Orthorhombic WMoRu3Rh3 from first principles

This crystal was modelled from WMoRu3Ir3 (Amm2; itself made from MoRu3 by substitution) by replacing Ir by Rh.

How was it computed?
Structure relaxed by r2SCAN in a DFT program. Relaxed separately: the hybrid HSE06 and PBEsol.

Computing times, on virtual CPUs of a shared AMD EPYC server
Method | k-points | One run
r2SCAN | 8×8×8 | 2.2 min on 1 CPU
PBEsol | 8×8×8 | 73 s on 1 CPU
r2SCAN+SOC | 8×8×8 | 2.2 min on 2 CPUs
HSE06 | 7×7×7 | 62 s on 6 CPUs
HISS | 7×7×7 | 72 s on 6 CPUs
One run is the wall time to compute the 8-atom cell from scratch, at fixed geometry with those k-points, plus any analysis of its bands, orbitals and charges, which differs between methods.

The resistivity is only the part that phonons cause in a perfect, ordered crystal, by the Boltzmann equation with harmonic phonons and no thermal expansion. In tests, half of 74 compounds measured 1.1 to 2 times r2SCAN's value, or 1.2 to 2.1 times PBEsol's, in part from their defects. A quarter measured more, carbides often several times as much, and a few about a third less than was computed. Spin-orbit coupling is left out, and can matter with W: in tests with Ta, W, Re, Ir and Pt, leaving it out put the resistivity 4 to 36% low. The mean over directions is the inverse of the mean conductivity, and is near a polycrystal's value. HSE06 tends to make a metal's bands too wide and its moments too large, so a GGA is often nearer to measurement.

What does the calculation predict?
Method | Formation energy (eV/atom) | Volume per atom (Å³) | Resistivity from phonons at 300 K (mean over directions), in μΩ cm | Bulk modulus (GPa)
r2SCAN | −0.197 | 13.98 | 13.4 | n/a
HSE06 | −0.262 | 13.74 | n/a | n/a
PBEsol | −0.204 | 13.80 | 13.5 | 326

It has no band gap in r2SCAN, and the states at the Fermi level are mainly Ru d and Rh d. It has none in HSE06 or HISS either.

What is known of its stability?
At 0 K, r2SCAN finds no imaginary vibration in a supercell of 96 atoms.

Where are the atoms?
The crystal is orthorhombic (Amm2). Its primitive cell in extended XYZ format, in Å:
8
Lattice="4.3384 0 0 0 2.7268 4.7284 0 -2.7268 4.7284" pbc="T T T"
Mo 2.169 0 3.126
Ru 2.169 1.364 5.511
Ru 2.169 -1.364 5.511
Ru 0 0 1.585
W 0 0 6.309
Rh 2.169 0 7.902
Rh 0 -1.363 3.942
Rh 0 1.363 3.942